Magnetic moments of EuNi4Si2 (Pnma)

The starting structure is that of YRh4Ge2 (Pnma), with Y replaced by Eu, Ge replaced by Si, and Rh replaced by Ni.

Method
VASP relaxed the atoms and the lattice in PBE+U, with PBE PAW potentials (Si, Ni_pv, Eu), a 520 eV cutoff, Gaussian smearing of 0.1 eV, U = 6 eV on Eu f and 3×7×3 k-points along the computed cell's own vectors. The spins are collinear and spin–orbit coupling is left out, so no moment has an orbital part. An atom's moment is the part within a sphere round it, so the atoms' moments needn't add up to the cell's. In a test, a search of spin orders like the one below ended with antiparallel spins for three in four known antiferromagnets, and with parallel ones for seven in eight ferromagnets.

Computing times, on virtual CPUs of a shared Intel Xeon server
Method | k-points | Work | Runs | Total CPU time
PBE+U (VASP) | 3×7×3 | 1 cell of 28 atoms, relaxed | 7 | 45 h
A total includes any relaxation, mostly from another method's geometry, and further runs for band edges, spin states, other properties or references, whose cells and meshes can differ.

The PBE+U formation energy is against the pure elements, each relaxed by the same method, and has no fitted corrections. In a test on known compounds, such values lay typically 0.05 eV per atom from measured enthalpies, and over 0.18 in one case of ten. It doesn't show whether the crystal is stable against other compounds.

Structure
The crystal is orthorhombic (Pnma). Its 28-atom cell in JSON:
{"lattice_angstrom": [[11.4097, 0.0, 0.0], [0.0, 3.8713, 0.0], [0.0, 0.0, 8.9851]], "species": ["Si", "Si", "Si", "Si", "Si", "Si", "Si", "Si", "Ni", "Ni", "Ni", "Ni", "Ni", "Ni", "Ni", "Ni", "Ni", "Ni", "Ni", "Ni", "Ni", "Ni", "Ni", "Ni", "Eu", "Eu", "Eu", "Eu"], "fractional": [[0.6289, 0.25, 0.4235], [0.1289, 0.25, 0.0765], [0.3711, 0.75, 0.5765], [0.8711, 0.75, 0.9235], [0.0513, 0.25, 0.6069], [0.5513, 0.25, 0.8931], [0.9487, 0.75, 0.3931], [0.4487, 0.75, 0.1069], [0.4806, 0.25, 0.6196], [0.9806, 0.25, 0.8804], [0.5194, 0.75, 0.3804], [0.0194, 0.75, 0.1196], [0.2572, 0.25, 0.6044], [0.7572, 0.25, 0.8956], [0.7428, 0.75, 0.3956], [0.2428, 0.75, 0.1044], [0.5536, 0.25, 0.174], [0.0536, 0.25, 0.326], [0.4464, 0.75, 0.826], [0.9464, 0.75, 0.674], [0.3613, 0.25, 0.9956], [0.8613, 0.25, 0.5044], [0.6387, 0.75, 0.0044], [0.1387, 0.75, 0.4956], [0.8193, 0.25, 0.1811], [0.3193, 0.25, 0.3189], [0.1807, 0.75, 0.8189], [0.6807, 0.75, 0.6811]]}

Spin moments in μB, in the same order of atoms:
PBE+U: −0.01 −0.01 −0.01 −0.01 −0.01 −0.01 −0.01 −0.01 0.01 0.01 0.01 0.01 −0.03 −0.03 −0.03 −0.03 −0.01 −0.01 −0.01 −0.01 −0.02 −0.02 −0.02 −0.02 6.66 6.66 6.66 6.66

Results
Net spin moment of the 28-atom cell: PBE+U gives 27.93 μB
Formation energy: PBE+U gives −0.415 eV/atom
Volume: PBE+U gives 14.17 Å³ per atom

In PBE+U the state given has parallel spins, and no gap or one of under 0.1 eV. Its spins started with sizes of 1.5 μB on Ni and 7 μB on Eu. The crystal was first relaxed from a start with the spin of Eu opposed to those of the 3d metals, and two other patterns of signs were then tried at that geometry. The first state is the one given. The nearest other had antiparallel spins that cancel, and lay 2 meV per atom of Eu above it. So small a difference leaves the true order open. The relaxation kept the symmetry of the atoms and their starting spins. Any distortions of under 0.02 Å were then averaged out.